Relaxed structures: Fe

A uniaxial stress strained pure Fe along [001]. Positive strain is tensile. The atoms and the rest of the lattice relaxed, so that the only stress is the imposed one.

Fe (I4/mmm), -1.2% uniaxial strain along [001], spin-polarized, relaxed in PBE (our DFT code):
{"group": "I4/mmm", "cell": {"a": 2.426, "c": 3.639}, "sites": [["Fe", "2a", 0, 0, 0]]}

Fe (I4/mmm), +1.2% uniaxial strain along [001], spin-polarized, relaxed in PBE (our DFT code):
{"group": "I4/mmm", "cell": {"a": 2.416, "c": 3.727}, "sites": [["Fe", "2a", 0, 0, 0]]}

Fe (I4/mmm), +2.4% uniaxial strain along [001], spin-polarized, relaxed in PBE (our DFT code):
{"group": "I4/mmm", "cell": {"a": 2.411, "c": 3.771}, "sites": [["Fe", "2a", 0, 0, 0]]}

Fe (I4/mmm), +2.4% uniaxial strain along [001], spin-polarized, relaxed in r2SCAN (VASP):
{"group": "I4/mmm", "cell": {"a": 2.408, "c": 4.004}, "sites": [["Fe", "2a", 0, 0, 0]]}

Fe (I4/mmm), +2.4% uniaxial strain along [001], spin-polarized, relaxed in PBEsol (SIESTA):
{"group": "I4/mmm", "cell": {"a": 2.391, "c": 3.647}, "sites": [["Fe", "2a", 0, 0, 0]]}

Fe (I4/mmm), +2.4% uniaxial strain along [001], other dimensions held, spin-polarized, relaxed in PBE (our DFT code):
{"group": "I4/mmm", "cell": {"a": 2.421, "c": 3.771}, "sites": [["Fe", "2a", 0, 0, 0]]}
